Monoclinic Al2B3N3P2 from first principles

The starting structure is that of BN (F-43m), with 2/5 of the B replaced by Al and 2/5 of the N replaced by P in one ordered arrangement.

The geometry is from r2SCAN (our DFT code, 500 eV cutoff) under symmetry constraints. Single-point runs followed with the hybrid HSE03 (our DFT code).

Computing times, on virtual CPUs of a shared Intel Xeon (Granite Rapids) server
Method | k-points | One run
r2SCAN (our DFT code) | 8×8×8 | 92 s on 2 CPUs
r2SCAN (VASP) | 8×8×8 | not given
LAK (VASP) | 8×8×8 | not given
HSE03 (our DFT code) | 5×5×5 | 3.5 min on 2 CPUs
One run is the wall time to compute the 10-atom cell from scratch, at fixed geometry with those k-points, plus any analysis of its bands, orbitals and charges, which differs between methods.

A machine-learned potential finds that this structure, once disturbed, distorts and gains at least 44 meV per atom. The HSE03 k-mesh misses a band edge, which was reached by a step of 0.39 eV along the r2SCAN bands. The formation energy's elemental references include orthorhombic P.

Property | Method and value
Band gap (eV) | r2SCAN gives 1.10, HSE03 gives 1.41
Formation energy (eV/atom) | r2SCAN gives −0.645
Volume per atom (Å³) | r2SCAN gives 10.11
Harmonic-mean electron mass (m_e) | r2SCAN gives 0.451

In r2SCAN the gap is indirect; the valence edge is mainly P p, B p and N p. PBE in our DFT code disagrees on the band gap, giving 0.73 eV.

At 0 K, PBE in our DFT code finds it unstable, with imaginary vibration at the zone centre (down to 110i cm⁻¹).

The crystal is monoclinic (Cm). Its primitive cell in JSON:
{"lattice_angstrom": [[0.0, -3.0704, 0.0], [-4.8901, 1.5352, -0.0616], [-1.413, 1.5352, -6.752]], "species": ["B", "B", "B", "N", "N", "N", "Al", "Al", "P", "P"], "fractional": [[0.0106, 0.9549, 0.0663], [0.6009, 0.8095, 0.3922], [0.8255, 0.4188, 0.2323], [0.5863, 0.5862, 0.5864], [0.7768, 0.129, 0.4247], [0.005, 0.7395, 0.2705], [0.1678, 0.5859, 0.7497], [0.3843, 0.2114, 0.5573], [0.2131, 0.3456, 0.0805], [0.4296, 0.9692, 0.89]]}